Relaxed structures: MoOS

In MoOS, every Mo atom was replaced by Sn or Pb. Each began in the structure of MoOS, and the atoms and the lattice relaxed within its symmetry.

SnOS (P4/nmm), unstable to distortion according to a learned potential, relaxed in PBE+D3(BJ) (GPAW):
{"group": "P4/nmm", "origin": 2, "cell": {"a": 3.543, "c": 7.439}, "sites": [["O", "2a", 0.25, 0.75, 0], ["S", "2c", 0.25, 0.25, 0.3437], ["Sn", "2c", 0.25, 0.25, 0.8307]]}

PbOS (P4/nmm), unstable to distortion according to a learned potential, relaxed in PBE+D3(BJ) (GPAW):
{"group": "P4/nmm", "origin": 2, "cell": {"a": 3.716, "c": 7.494}, "sites": [["O", "2a", 0.25, 0.75, 0], ["Pb", "2c", 0.25, 0.25, 0.8234], ["S", "2c", 0.25, 0.25, 0.3611]]}

PbOS (P4/nmm), held on the lattice of MoOS, relaxed in PBE+D3(BJ) (GPAW):
{"group": "P4/nmm", "origin": 2, "cell": {"a": 3.219, "c": 7.784}, "sites": [["O", "2a", 0.25, 0.75, 0], ["Pb", "2c", 0.25, 0.25, 0.7997], ["S", "2c", 0.25, 0.25, 0.376]]}
